Crystal record: Ca2BeTeO6 (R3)

Ca2BeTeO6 was modelled from Ca2ZnTeO6 (R3) by replacing Zn by Be.

We optimised the atoms and lattice with plane-wave PBEsol in our DFT code, keeping the symmetry. For comparison we relaxed it with the hybrid HSE06 (VASP) and the machine-learned potential MACE-MPA-0.

Computing times, on virtual CPUs of a shared Intel Xeon server
Method | k-points | One run
PBEsol (our DFT code) | 6×6×6 | 89 s on 1 CPU
r2SCAN (our DFT code) | 6×6×6 | 2.7 min on 1 CPU
HSE06 (VASP) | 3×3×3 | not given
HISS (our DFT code) | 3×3×3 | 2.5 min on 1 CPU
MACE-MPA-0 | n/a | 1 s on 1 CPU
One run is the wall time to compute the 10-atom cell from scratch, at fixed geometry with those k-points, plus any analysis of its bands, orbitals and charges, which differs between methods. Semilocal runs correct the energies, forces and stresses of HSE06 (VASP) and HISS (our DFT code) for a coarse k-mesh, and a single run's time leaves them out.

An atom moved by 1.0 Å as the cell relaxed, so its bonds may not be those that it was built with. Spin-orbit coupling is left out of the properties listed below, though the crystal holds Te. The HSE06 k-mesh is coarse, which can put its gap about 0.05 eV off.

The crystal is trigonal (R3). Its primitive cell in extended XYZ format, in Å:
10
Lattice="2.6493 1.5296 5.2159 -2.6493 1.5296 5.2159 0 -3.0592 5.2159" pbc="T T T"
O 2.044 0.03 8.648
O -0.995 -1.785 8.648
O -1.048 1.755 8.648
O 1.107 -1.108 5.703
O -1.513 -0.405 5.703
O 0.406 1.512 5.703
Ca 0 0 15.45
Ca 0 0 7.592
Be 0 0 10.916
Te 0 0 4.376

At 0 K, PBEsol finds no imaginary vibration at the zone centre.

Property | Method and value
Band gap (eV) | PBEsol gives 2.70, HSE06 gives 4.57
Formation energy (eV/atom) | PBEsol gives −2.229, HSE06 gives −2.249, MACE-MPA-0 gives −2.332
Volume per atom (Å³) | PBEsol gives 12.68, HSE06 gives 12.85, MACE-MPA-0 gives 13.23
Mean static permittivity | PBEsol gives 9.1
Bulk modulus (GPa) | PBEsol gives 74, MACE-MPA-0 gives 74
Harmonic-mean electron mass (m_e) | PBEsol gives 0.620

In PBEsol the gap is indirect; the valence edge is mainly O p. The hybrid HISS in our DFT code disagrees on the band gap, giving 5.81 eV.